Relaxed structures: In7As5Sb2

One point defect at a time was put into In7As5Sb2: As vacancy (site 1 of 3); Sb vacancy. The perfect cell has 28 atoms. Its lattice was held, and the atoms relaxed.

A neutral As vacancy (site 1 of 3) in In7As5Sb2 (Immm), 28-atom cell, relaxed in r2SCAN:
27
Lattice="4.0682 5.8119 0 4.0682 -5.8119 0 -2.0341 -2.906 -14.4893" pbc="T T T"
In 2.047 -5.808 -14.458
In 2.021 -0.003 -14.458
As 2.034 -2.906 -14.385
In -0.147 -2.904 -12.657
In 4.215 -2.908 -12.657
Sb 0 0 -12.202
Sb 4.068 0 -12.231
As 2.034 2.906 -10.333
In 2.031 -5.995 -10.04
In 2.037 0.183 -10.04
In -0.145 -2.906 -8.193
In 4.213 -2.906 -8.193
As 0 0 -8.209
As 4.068 0 -8.208
As 2.034 -2.906 -6.45
As 2.034 2.906 -6.224
In 2.019 -0.009 -6.11
In 6.117 0.009 -6.11
In 4.039 -2.911 -4.366
In 4.097 2.911 -4.366
As 0 0 -4.182
As 4.068 0 -4.192
In 2.058 0.005 -2.16
In 6.078 -0.005 -2.16
Sb 2.034 -2.906 -2.136
Sb 2.034 2.906 -2.124
As 0 0 -0.113

A neutral As vacancy (site 1 of 3) in In7As5Sb2 (Immm), 28-atom cell, relaxed in PBEsol:
27
Lattice="4.0395 5.7698 0 4.0395 -5.7698 0 -2.0197 -2.8849 -14.396" pbc="T T T"
In 2.035 -5.771 -14.361
In 2.004 0.001 -14.361
As 2.02 -2.885 -14.299
In -0.149 -2.883 -12.556
In 4.189 -2.887 -12.556
Sb 0 0 -12.113
Sb 4.039 0 -12.147
As 2.02 2.885 -10.303
In 2.012 -5.922 -9.965
In 2.027 0.153 -9.965
In -0.126 -2.886 -8.187
In 4.165 -2.884 -8.187
As 0 0 -8.136
As 4.039 0 -8.127
As 2.02 -2.885 -6.41
As 2.02 2.885 -6.207
In 1.997 -0.005 -6.059
In 6.082 0.005 -6.059
In 4.008 -2.889 -4.361
In 4.071 2.889 -4.361
As 0 0 -4.119
As 4.039 0 -4.149
Sb 2.02 -2.885 -2.135
In 2.063 0.003 -2.119
In 6.016 -0.003 -2.119
Sb 2.02 2.885 -2.129
As 0 0 -0.135

A neutral Sb vacancy in In7As5Sb2 (Immm), 28-atom cell, relaxed in r2SCAN:
27
Lattice="4.0682 5.8119 0 4.0682 -5.8119 0 -2.0341 -2.906 -14.4893" pbc="T T T"
In 2.143 -5.813 -14.452
In 1.925 0.001 -14.452
Sb 4.068 0 -12.518
In -0.017 -2.898 -12.399
In 4.085 -2.914 -12.399
Sb 0 0 -12.239
As 2.034 2.906 -10.365
As 2.034 -2.906 -10.311
In 2.037 -5.821 -10.025
In 2.031 0.01 -10.025
In -0.007 -2.894 -8.395
In 4.075 -2.918 -8.395
As 4.068 0 -8.178
As 0 0 -8.119
As 2.034 2.906 -6.378
As 2.034 -2.906 -6.157
In 2.023 0.017 -6.122
In 6.114 -0.017 -6.122
In 4.15 -2.908 -4.479
In 3.986 2.908 -4.479
As 0 0 -4.051
As 4.068 0 -4.077
Sb 2.034 2.906 -2.193
In 2.033 0.009 -2.06
In 6.103 -0.009 -2.06
As 0 0 -0.099
As 4.068 0 -0.1

A neutral Sb vacancy in In7As5Sb2 (Immm), 28-atom cell, relaxed in PBEsol:
27
Lattice="4.0395 5.7698 0 4.0395 -5.7698 0 -2.0197 -2.8849 -14.396" pbc="T T T"
In 2.087 -5.77 -14.387
In 1.952 0 -14.387
Sb 4.039 0 -12.363
In -0.015 -2.875 -12.349
In 4.054 -2.894 -12.349
Sb 0 0 -12.167
As 2.02 -2.885 -10.277
As 2.02 2.885 -10.322
In 2.021 -5.778 -9.962
In 2.019 0.008 -9.962
In -0.002 -2.878 -8.342
In 4.041 -2.892 -8.342
As 0 0 -8.056
As 4.039 0 -8.101
As 2.02 2.885 -6.354
As 2.02 -2.885 -6.162
In 2.009 0.02 -6.067
In 6.07 -0.02 -6.067
In 4.106 -2.885 -4.441
In 3.973 2.885 -4.441
As 0 0 -4.012
As 4.039 0 -4.037
Sb 2.02 2.885 -2.187
In 2.021 -0.033 -2.038
In 6.058 0.033 -2.038
As 0 0 -0.08
As 4.039 0 -0.073
